Relaxed structures: MoSi7C8

Hydrostatic pressure was applied to MoSi7C8. The atoms and the lattice relaxed at each pressure.

MoSi7C8 (R3m), at 2 GPa, relaxed in PBE (VASP):
{"group": "R3m", "cell": {"a": 3.092, "c": 62.066}, "sites": [["C", "3a", 0, 0, 0.0976], ["C", "3a", 0, 0, 0.2601], ["C", "3a", 0, 0, 0.3413], ["C", "3a", 0, 0, 0.4715], ["C", "3a", 0, 0, 0.5528], ["C", "3a", 0, 0, 0.7152], ["C", "3a", 0, 0, 0.8454], ["C", "3a", 0, 0, 0.9673], ["Mo", "3a", 0, 0, 0.7492], ["Si", "3a", 0, 0, 0.1282], ["Si", "3a", 0, 0, 0.2907], ["Si", "3a", 0, 0, 0.3721], ["Si", "3a", 0, 0, 0.5021], ["Si", "3a", 0, 0, 0.5834], ["Si", "3a", 0, 0, 0.8761], ["Si", "3a", 0, 0, 0.998]]}

MoSi7C8 (R3m), at 4 GPa, relaxed in PBE (VASP):
{"group": "R3m", "cell": {"a": 3.082, "c": 61.885}, "sites": [["C", "3a", 0, 0, 0.0976], ["C", "3a", 0, 0, 0.2601], ["C", "3a", 0, 0, 0.3413], ["C", "3a", 0, 0, 0.4715], ["C", "3a", 0, 0, 0.5528], ["C", "3a", 0, 0, 0.7152], ["C", "3a", 0, 0, 0.8454], ["C", "3a", 0, 0, 0.9673], ["Mo", "3a", 0, 0, 0.7492], ["Si", "3a", 0, 0, 0.1282], ["Si", "3a", 0, 0, 0.2907], ["Si", "3a", 0, 0, 0.3721], ["Si", "3a", 0, 0, 0.5021], ["Si", "3a", 0, 0, 0.5834], ["Si", "3a", 0, 0, 0.8761], ["Si", "3a", 0, 0, 0.998]]}

MoSi7C8 (R3m), at 6 GPa, relaxed in PBE (VASP):
{"group": "R3m", "cell": {"a": 3.074, "c": 61.712}, "sites": [["C", "3a", 0, 0, 0.0327], ["C", "3a", 0, 0, 0.1546], ["C", "3a", 0, 0, 0.2848], ["C", "3a", 0, 0, 0.4472], ["C", "3a", 0, 0, 0.5285], ["C", "3a", 0, 0, 0.6587], ["C", "3a", 0, 0, 0.7399], ["C", "3a", 0, 0, 0.9023], ["Mo", "3a", 0, 0, 0.2509], ["Si", "3a", 0, 0, 0.002], ["Si", "3a", 0, 0, 0.1239], ["Si", "3a", 0, 0, 0.4166], ["Si", "3a", 0, 0, 0.4978], ["Si", "3a", 0, 0, 0.6279], ["Si", "3a", 0, 0, 0.7093], ["Si", "3a", 0, 0, 0.8717]]}
